Relaxed structures: TiRuIr2O8

Biaxial strain was applied to TiRuIr2O8 in the (001) plane. Positive strain is tensile. Indices refer to the conventional cell of the ordered crystal (Pmmm). The atoms and the rest of the lattice relaxed, so that the only stress is the imposed one.

TiRuIr2O8 (Pmmm), -1% biaxial strain in the (001) plane, relaxed in PBE:
{"group": "Pmmm", "cell": {"a": 3.087, "b": 6.383, "c": 6.483}, "sites": [["Ir", "1a", 0, 0, 0], ["Ir", "1d", 0.5, 0, 0.5], ["O", "2o", 0.5, 0.1967, 0], ["O", "2p", 0.5, 0.3084, 0.5], ["O", "2q", 0, 0, 0.3061], ["O", "2r", 0, 0.5, 0.1945], ["Ru", "1f", 0.5, 0.5, 0], ["Ti", "1g", 0, 0.5, 0.5]]}

TiRuIr2O8 (Pmmm), +1% biaxial strain in the (001) plane, relaxed in PBE:
{"group": "Pmmm", "cell": {"a": 3.149, "b": 6.416, "c": 6.512}, "sites": [["Ir", "1a", 0, 0, 0], ["Ir", "1f", 0.5, 0.5, 0], ["O", "2m", 0, 0.3081, 0], ["O", "2n", 0, 0.1923, 0.5], ["O", "2s", 0.5, 0, 0.1955], ["O", "2t", 0.5, 0.5, 0.3084], ["Ru", "1d", 0.5, 0, 0.5], ["Ti", "1g", 0, 0.5, 0.5]]}

TiRuIr2O8 (Pmmm), +2% biaxial strain in the (001) plane, relaxed in PBE:
{"group": "Pmmm", "cell": {"a": 3.18, "b": 6.386, "c": 6.576}, "sites": [["Ir", "1a", 0, 0, 0], ["Ir", "1f", 0.5, 0.5, 0], ["O", "2m", 0, 0.3089, 0], ["O", "2n", 0, 0.1914, 0.5], ["O", "2s", 0.5, 0, 0.1947], ["O", "2t", 0.5, 0.5, 0.3084], ["Ru", "1d", 0.5, 0, 0.5], ["Ti", "1g", 0, 0.5, 0.5]]}

TiRuIr2O8 (Pmmm), +2% biaxial strain in the (001) plane, other dimensions held, relaxed in PBE:
{"group": "Pmmm", "cell": {"a": 3.18, "b": 6.449, "c": 6.576}, "sites": [["Ir", "1a", 0, 0, 0], ["Ir", "1f", 0.5, 0.5, 0], ["O", "2m", 0, 0.3086, 0], ["O", "2n", 0, 0.1915, 0.5], ["O", "2s", 0.5, 0, 0.1948], ["O", "2t", 0.5, 0.5, 0.3086], ["Ru", "1d", 0.5, 0, 0.5], ["Ti", "1g", 0, 0.5, 0.5]]}
